Relaxed structures: YPdAs

In YPdAs, every Pd atom was replaced by Cu or Ag. Each began in the structure of YPdAs, and the atoms and the lattice relaxed within its symmetry.

YPdAs (P63mc), relaxed in LDA (GPAW):
{"group": "P6_3mc", "cell": {"a": 4.248, "c": 7.209}, "sites": [["As", "2b", "1/3", "2/3", 0.7785], ["Pd", "2b", "1/3", "2/3", 0.2203], ["Y", "2a", 0, 0, 0.0008]]}

YPdAs (P63mc), relaxed in r2SCAN+rVV10 (VASP):
{"group": "P6_3mc", "cell": {"a": 4.304, "c": 7.379}, "sites": [["As", "2b", "1/3", "2/3", 0.7748], ["Pd", "2b", "1/3", "2/3", 0.2249], ["Y", "2a", 0, 0, 0.4999]]}

YPdAs (P63mc), relaxed in TM (VASP):
{"group": "P6_3mc", "cell": {"a": 4.303, "c": 7.276}, "sites": [["As", "2b", "1/3", "2/3", 0.7733], ["Pd", "2b", "1/3", "2/3", 0.2266], ["Y", "2a", 0, 0, 0.4996]]}

YPdAs (P63mc), relaxed in optB88-vdW (CP2K):
{"group": "P6_3mc", "cell": {"a": 4.358, "c": 7.387}, "sites": [["As", "2b", "1/3", "2/3", 0.7821], ["Pd", "2b", "1/3", "2/3", 0.217], ["Y", "2a", 0, 0, 0.0005]]}

YCuAs (P63/mmc), relaxed in r2SCAN (our DFT code):
{"group": "P6_3/mmc", "cell": {"a": 4.034, "c": 8.043}, "sites": [["As", "2c", "1/3", "2/3", 0.25], ["Cu", "2d", "1/3", "2/3", 0.75], ["Y", "2a", 0, 0, 0]]}

YCuAs (P63/mmc), relaxed in PBEsol (our DFT code):
{"group": "P6_3/mmc", "cell": {"a": 4.017, "c": 7.878}, "sites": [["As", "2c", "1/3", "2/3", 0.25], ["Cu", "2d", "1/3", "2/3", 0.75], ["Y", "2a", 0, 0, 0]]}

YCuAs (P63/mmc), relaxed in LDA (GPAW):
{"group": "P6_3/mmc", "cell": {"a": 3.99, "c": 7.763}, "sites": [["As", "2c", "1/3", "2/3", 0.25], ["Cu", "2d", "1/3", "2/3", 0.75], ["Y", "2a", 0, 0, 0]]}

YCuAs (P63/mmc), relaxed in r2SCAN+rVV10 (VASP):
{"group": "P6_3/mmc", "cell": {"a": 4.027, "c": 8.003}, "sites": [["As", "2c", "1/3", "2/3", 0.25], ["Cu", "2d", "1/3", "2/3", 0.75], ["Y", "2a", 0, 0, 0]]}

YCuAs (P63/mmc), relaxed in TM (VASP):
{"group": "P6_3/mmc", "cell": {"a": 4.031, "c": 7.852}, "sites": [["As", "2c", "1/3", "2/3", 0.25], ["Cu", "2d", "1/3", "2/3", 0.75], ["Y", "2a", 0, 0, 0]]}

YCuAs (P63/mmc), relaxed in optB88-vdW (CP2K):
{"group": "P6_3/mmc", "cell": {"a": 4.112, "c": 7.932}, "sites": [["As", "2c", "1/3", "2/3", 0.25], ["Cu", "2d", "1/3", "2/3", 0.75], ["Y", "2a", 0, 0, 0]]}

YAgAs (P63/mmc), unstable to distortion according to a learned potential, relaxed in PBEsol (our DFT code):
{"group": "P6_3/mmc", "cell": {"a": 4.391, "c": 7.316}, "sites": [["Ag", "2d", "1/3", "2/3", 0.75], ["As", "2c", "1/3", "2/3", 0.25], ["Y", "2a", 0, 0, 0]]}

YAgAs (P63/mmc), unstable to distortion according to a learned potential, relaxed in LDA (GPAW):
{"group": "P6_3/mmc", "cell": {"a": 4.328, "c": 7.329}, "sites": [["Ag", "2d", "1/3", "2/3", 0.75], ["As", "2c", "1/3", "2/3", 0.25], ["Y", "2a", 0, 0, 0]]}

YAgAs (P63/mmc), unstable to distortion according to a learned potential, relaxed in r2SCAN+rVV10 (VASP):
{"group": "P6_3/mmc", "cell": {"a": 4.423, "c": 7.366}, "sites": [["Ag", "2d", "1/3", "2/3", 0.75], ["As", "2c", "1/3", "2/3", 0.25], ["Y", "2a", 0, 0, 0]]}

YAgAs (P63/mmc), unstable to distortion according to a learned potential, relaxed in TM (VASP):
{"group": "P6_3/mmc", "cell": {"a": 4.419, "c": 7.254}, "sites": [["Ag", "2d", "1/3", "2/3", 0.75], ["As", "2c", "1/3", "2/3", 0.25], ["Y", "2a", 0, 0, 0]]}

YAgAs (P63/mmc), held on the lattice of YPdAs, relaxed in r2SCAN (our DFT code):
{"group": "P6_3/mmc", "cell": {"a": 4.308, "c": 7.436}, "sites": [["Ag", "2d", "1/3", "2/3", 0.75], ["As", "2c", "1/3", "2/3", 0.25], ["Y", "2a", 0, 0, 0]]}

YAgAs (P63/mmc), held on the lattice of YPdAs, relaxed in PBEsol (our DFT code):
{"group": "P6_3/mmc", "cell": {"a": 4.282, "c": 7.287}, "sites": [["Ag", "2d", "1/3", "2/3", 0.75], ["As", "2c", "1/3", "2/3", 0.25], ["Y", "2a", 0, 0, 0]]}

YAgAs (P63/mmc), held on the lattice of YPdAs, relaxed in LDA (GPAW):
{"group": "P6_3/mmc", "cell": {"a": 4.248, "c": 7.209}, "sites": [["Ag", "2d", "1/3", "2/3", 0.75], ["As", "2c", "1/3", "2/3", 0.25], ["Y", "2a", 0, 0, 0]]}

YAgAs (P63/mmc), held on the lattice of YPdAs, relaxed in r2SCAN+rVV10 (VASP):
{"group": "P6_3/mmc", "cell": {"a": 4.304, "c": 7.379}, "sites": [["Ag", "2d", "1/3", "2/3", 0.75], ["As", "2c", "1/3", "2/3", 0.25], ["Y", "2a", 0, 0, 0]]}

YAgAs (P63/mmc), held on the lattice of YPdAs, relaxed in TM (VASP):
{"group": "P6_3/mmc", "cell": {"a": 4.303, "c": 7.277}, "sites": [["Ag", "2d", "1/3", "2/3", 0.75], ["As", "2c", "1/3", "2/3", 0.25], ["Y", "2a", 0, 0, 0]]}
